Relaxed structures: Nb4CoP

One point defect at a time was put into Nb4CoP: P vacancy; Co vacancy; Nb vacancy. The perfect cell has 24 atoms. Its lattice was held, and the atoms relaxed.

Nb4CoP (P4/mcc), relaxed in PBE (Quantum ESPRESSO):
{"group": "P4/mcc", "cell": {"a": 6.133, "c": 5.012}, "sites": [["Co", "2a", 0, 0, 0.25], ["Nb", "8m", 0.1591, 0.335, 0], ["P", "2c", 0.5, 0.5, 0.25]]}

A neutral P vacancy in Nb4CoP (P4/mcc), 24-atom cell, relaxed in PBE (Quantum ESPRESSO):
{"group": "I422", "cell": {"a": 8.673, "c": 10.025}, "sites": [["Co", "4c", 0, 0.5, 0], ["Co", "4d", 0, 0.5, 0.25], ["Nb", "16k", 0.0874, 0.2538, 0.6244], ["Nb", "16k", 0.0904, 0.2509, 0.1241], ["P", "2a", 0, 0, 0], ["P", "4e", 0, 0, 0.2661]]}

A neutral Co vacancy in Nb4CoP (P4/mcc), 24-atom cell, relaxed in PBE (Quantum ESPRESSO):
{"group": "I422", "cell": {"a": 8.673, "c": 10.025}, "sites": [["Co", "2b", 0, 0, 0.5], ["Co", "4e", 0, 0, 0.2534], ["Nb", "16k", 0.0828, 0.242, 0.8722], ["Nb", "16k", 0.0912, 0.2493, 0.3788], ["P", "4c", 0, 0.5, 0], ["P", "4d", 0, 0.5, 0.25]]}

A neutral Nb vacancy in Nb4CoP (P4/mcc), 24-atom cell, relaxed in PBE (Quantum ESPRESSO):
23
Lattice="6.133 0 5.0123 0 6.133 5.0123 -6.133 0 5.0123" pbc="T T T"
Nb 0.999 1.98 4.931
Nb -2.051 0.979 4.973
Nb -0.971 4.097 4.988
Nb 4.082 0.979 5.051
P 3.063 3.109 6.25
Co -0.017 0.016 6.278
P -3.073 3 6.292
Co 0.042 6.126 6.311
Nb 2.066 1.02 7.518
Nb -0.949 2.128 7.518
Nb 5.13 2.068 7.518
Nb 0.984 4.011 7.518
Nb -2.081 5.125 7.518
P -3.073 3 8.745
Co 0.042 6.126 8.726
Co -0.017 0.016 8.759
P 3.063 3.109 8.787
Nb -0.971 4.097 10.049
Nb -4.056 5.135 9.961
Nb 0.999 1.98 10.106
Nb 2.077 5.135 10.088
Nb 0.948 4.097 12.531
Nb -2.159 5.287 12.531
